Relaxed structures: Y3PS2

In Y3PS2, every Y atom was replaced by Sc, La or Bi. Each began in the structure of Y3PS2, and the atoms and the lattice relaxed within its symmetry.

Y3PS2 (Immm), relaxed in r2SCAN (our DFT code):
{"group": "Immm", "cell": {"a": 3.948, "b": 5.571, "c": 11.857}, "sites": [["P", "2d", 0, 0.5, 0], ["S", "4j", 0, 0.5, 0.3321], ["Y", "2a", 0, 0, 0], ["Y", "4i", 0, 0, 0.3386]]}

Y3PS2 (Immm), relaxed in MS1 (VASP):
{"group": "Immm", "cell": {"a": 3.956, "b": 5.579, "c": 11.886}, "sites": [["P", "2d", 0, 0.5, 0], ["S", "4j", 0, 0.5, 0.3319], ["Y", "2a", 0, 0, 0], ["Y", "4i", 0, 0, 0.3393]]}

Y3PS2 (Immm), relaxed in HSE06 (our DFT code):
{"group": "Immm", "cell": {"a": 3.934, "b": 5.545, "c": 11.819}, "sites": [["P", "2d", 0, 0.5, 0], ["S", "4j", 0, 0.5, 0.332], ["Y", "2a", 0, 0, 0], ["Y", "4i", 0, 0, 0.3385]]}

Y3PS2 (Immm), relaxed in LDA (CP2K):
{"group": "Immm", "cell": {"a": 3.862, "b": 5.448, "c": 11.569}, "sites": [["P", "2d", 0, 0.5, 0], ["S", "4j", 0, 0.5, 0.3326], ["Y", "2a", 0, 0, 0], ["Y", "4i", 0, 0, 0.3365]]}

Sc3PS2 (Immm), relaxed in PBEsol (our DFT code):
{"group": "Immm", "cell": {"a": 3.666, "b": 5.178, "c": 11.018}, "sites": [["P", "2d", 0, 0.5, 0], ["S", "4j", 0, 0.5, 0.3322], ["Sc", "2a", 0, 0, 0], ["Sc", "4i", 0, 0, 0.338]]}

Sc3PS2 (Immm), relaxed in r2SCAN (our DFT code):
{"group": "Immm", "cell": {"a": 3.711, "b": 5.237, "c": 11.168}, "sites": [["P", "2d", 0, 0.5, 0], ["S", "4j", 0, 0.5, 0.3318], ["Sc", "2a", 0, 0, 0], ["Sc", "4i", 0, 0, 0.34]]}

Sc3PS2 (Immm), relaxed in MS1 (VASP):
{"group": "Immm", "cell": {"a": 3.732, "b": 5.264, "c": 11.227}, "sites": [["P", "2d", 0, 0.5, 0], ["S", "4j", 0, 0.5, 0.3314], ["Sc", "2a", 0, 0, 0], ["Sc", "4i", 0, 0, 0.3404]]}

Sc3PS2 (Immm), relaxed in HSE06 (our DFT code):
{"group": "Immm", "cell": {"a": 3.696, "b": 5.212, "c": 11.138}, "sites": [["P", "2d", 0, 0.5, 0], ["S", "4j", 0, 0.5, 0.3315], ["Sc", "2a", 0, 0, 0], ["Sc", "4i", 0, 0, 0.3404]]}

La3PS2 (Immm), relaxed in r2SCAN (our DFT code):
{"group": "Immm", "cell": {"a": 4.21, "b": 5.944, "c": 12.625}, "sites": [["La", "2a", 0, 0, 0], ["La", "4i", 0, 0, 0.3365], ["P", "2d", 0, 0.5, 0], ["S", "4j", 0, 0.5, 0.3333]]}

La3PS2 (Immm), relaxed in MS1 (VASP):
{"group": "Immm", "cell": {"a": 4.202, "b": 5.934, "c": 12.617}, "sites": [["La", "2a", 0, 0, 0], ["La", "4i", 0, 0, 0.3374], ["P", "2d", 0, 0.5, 0], ["S", "4j", 0, 0.5, 0.3332]]}

La3PS2 (Immm), relaxed in HSE06 (our DFT code):
{"group": "Immm", "cell": {"a": 4.189, "b": 5.911, "c": 12.581}, "sites": [["La", "2a", 0, 0, 0], ["La", "4i", 0, 0, 0.337], ["P", "2d", 0, 0.5, 0], ["S", "4j", 0, 0.5, 0.3332]]}

Bi3PS2 (Immm), unstable to distortion according to a learned potential, relaxed in r2SCAN (our DFT code):
{"group": "Immm", "cell": {"a": 4.609, "b": 5.79, "c": 11.412}, "sites": [["Bi", "2a", 0, 0, 0], ["Bi", "4i", 0, 0, 0.351], ["P", "2d", 0, 0.5, 0], ["S", "4j", 0, 0.5, 0.3419]]}

Bi3PS2 (Immm), unstable to distortion according to a learned potential, relaxed in MS1 (VASP):
{"group": "Immm", "cell": {"a": 4.599, "b": 5.797, "c": 11.37}, "sites": [["Bi", "2a", 0, 0, 0], ["Bi", "4i", 0, 0, 0.3507], ["P", "2d", 0, 0.5, 0], ["S", "4j", 0, 0.5, 0.3408]]}

Bi3PS2 (Immm), unstable to distortion according to a learned potential, relaxed in HSE06 (our DFT code):
{"group": "Immm", "cell": {"a": 4.595, "b": 5.746, "c": 11.302}, "sites": [["Bi", "2a", 0, 0, 0], ["Bi", "4i", 0, 0, 0.3484], ["P", "2d", 0, 0.5, 0], ["S", "4j", 0, 0.5, 0.3413]]}

Bi3PS2 (Immm), unstable to distortion according to a learned potential, relaxed in LDA (CP2K):
{"group": "Immm", "cell": {"a": 4.428, "b": 5.79, "c": 11.319}, "sites": [["Bi", "2a", 0, 0, 0], ["Bi", "4i", 0, 0, 0.342], ["P", "2d", 0, 0.5, 0], ["S", "4j", 0, 0.5, 0.3372]]}

La3PS2 (Immm), held on the lattice of Y3PS2, relaxed in PBEsol (our DFT code):
{"group": "Immm", "cell": {"a": 3.901, "b": 5.504, "c": 11.695}, "sites": [["La", "2a", 0, 0, 0], ["La", "4i", 0, 0, 0.3328], ["P", "2d", 0, 0.5, 0], ["S", "4j", 0, 0.5, 0.3342]]}

La3PS2 (Immm), held on the lattice of Y3PS2, relaxed in r2SCAN (our DFT code):
{"group": "Immm", "cell": {"a": 3.948, "b": 5.571, "c": 11.856}, "sites": [["La", "2a", 0, 0, 0], ["La", "4i", 0, 0, 0.3338], ["P", "2d", 0, 0.5, 0], ["S", "4j", 0, 0.5, 0.3338]]}

La3PS2 (Immm), held on the lattice of Y3PS2, relaxed in MS1 (VASP):
{"group": "Immm", "cell": {"a": 3.956, "b": 5.579, "c": 11.886}, "sites": [["La", "2a", 0, 0, 0], ["La", "4i", 0, 0, 0.3342], ["P", "2d", 0, 0.5, 0], ["S", "4j", 0, 0.5, 0.3337]]}

La3PS2 (Immm), held on the lattice of Y3PS2, relaxed in HSE06 (our DFT code):
{"group": "Immm", "cell": {"a": 3.933, "b": 5.545, "c": 11.822}, "sites": [["La", "2a", 0, 0, 0], ["La", "4i", 0, 0, 0.3339], ["P", "2d", 0, 0.5, 0], ["S", "4j", 0, 0.5, 0.3337]]}
